Magnetic moments of Nd2Cr2GeS8 (Cmc21)

The starting structure is that of La2Ga2GeS8 (Cmc21), with La replaced by Nd, and Ga replaced by Cr.

Method
VASP relaxed the atoms and the lattice in PBE, with PBE PAW potentials (S, Cr_pv, Ge_d, Nd_3), a 520 eV cutoff, Gaussian smearing of 0.05 eV and 4×4×2 k-points along the computed cell's own vectors. The spins are collinear and spin–orbit coupling is left out, so no moment has an orbital part. An atom's moment is the part within a sphere round it, so the atoms' moments needn't add up to the cell's. In a test, such moments on V to Ni lay typically 0.2 to 0.4 μB from measured ordered moments. In a test, a search of spin orders like the one below ended with antiparallel spins for three in four known antiferromagnets, and with parallel ones for seven in eight ferromagnets.

Computing times, on virtual CPUs of a shared Intel Xeon server
Method | k-points | Work | Runs | Total CPU time
PBE (VASP) | 4×4×2 | 1 cell of 26 atoms, relaxed | 4 | 4.5 h
A total includes any relaxation, mostly from another method's geometry, and further runs for band edges, spin states, other properties or references, whose cells and meshes can differ.

The 4f electrons of Nd are frozen in the core, as in Nd³⁺, so no computed moment includes theirs. By Hund's rules the free ion has 3.27 μB, from spin and orbit together, and a crystal's field can lower that. The PBE formation energy is against the pure elements, each relaxed by the same method. It includes the fitted corrections of Wang et al. (2021) that the Materials Project uses: −0.503 eV for each S. In a test on known compounds, such values lay typically 0.05 eV per atom from measured enthalpies, and over 0.18 in one case of ten. It doesn't show whether the crystal is stable against other compounds.

Structure
The crystal is orthorhombic, Cmc21 (No. 36), with a = 18.265 Å, b = 5.772 Å, c = 10.483 Å. These and the sites are of the conventional cell, and the computed one has 26 atoms.

Element | Site | Position | Spin moment in PBE, without the 4f electrons of Nd (μB)
S | 8b | 0.3187, 0.3591, 0.3292 | −0.06
S | 8b | 0.0914, 0.2838, 0.3299 | −0.03
S | 8b | 0.1969, 0.4855, 0.0845 | −0.02
S | 4a | 0, 0.2385, 0.6517 | 0.00
S | 4a | 0, 0.2262, 0.0029 | 0.00
Cr | 8b | 0.2006, 0.4780, 0.3018 | 2.76
Ge | 4a | 0, 0.5556, 0.3294 | 0.02
Nd | 8b | 0.1337, 0.0057, 0.5800 | 0.03

Results
Net spin moment of the 26-atom cell, without the 4f electrons of Nd: PBE gives 12.00 μB
Formation energy: PBE gives −1.323 eV/atom
Volume: PBE gives 21.26 Å³ per atom

In PBE the state given has parallel spins, and no gap or one of under 0.1 eV. Its spins started with sizes of 4 μB on Cr. The crystal was first relaxed from a start with parallel spins, and two other patterns of signs were then tried at that geometry. The first state is the one given. The nearest other had antiparallel spins that cancel, and lay 9 meV per atom of Cr above it. So small a difference leaves the true order open. The relaxation kept the symmetry of the atoms and their starting spins. Any distortions of under 0.02 Å were then averaged out.